Relaxed structures: NiAl

The outermost plane of Al on both faces of a (110) film of NiAl was replaced by Si, Sn or Pt. The film has 12 atoms in its cell. They relaxed, at the in-plane lattice that an earlier step gave it.

A (110) film of NiAl, about 12 Å thick, with Si for the outermost Al, relaxed in PBEsol:
12
Lattice="2.8625 0 0 0 4.0481 0 0 0 23.2914" pbc="T T F"
Ni 1.431 0 6.649
Si 0 2.024 6.657
Al 0 0 8.623
Ni 1.431 2.024 8.568
Al 0 2.024 10.625
Ni 1.431 0 10.652
Ni 1.431 2.024 12.64
Al 0 0 12.666
Ni 1.431 0 14.724
Al 0 2.024 14.669
Si 0 0 16.634
Ni 1.431 2.024 16.643
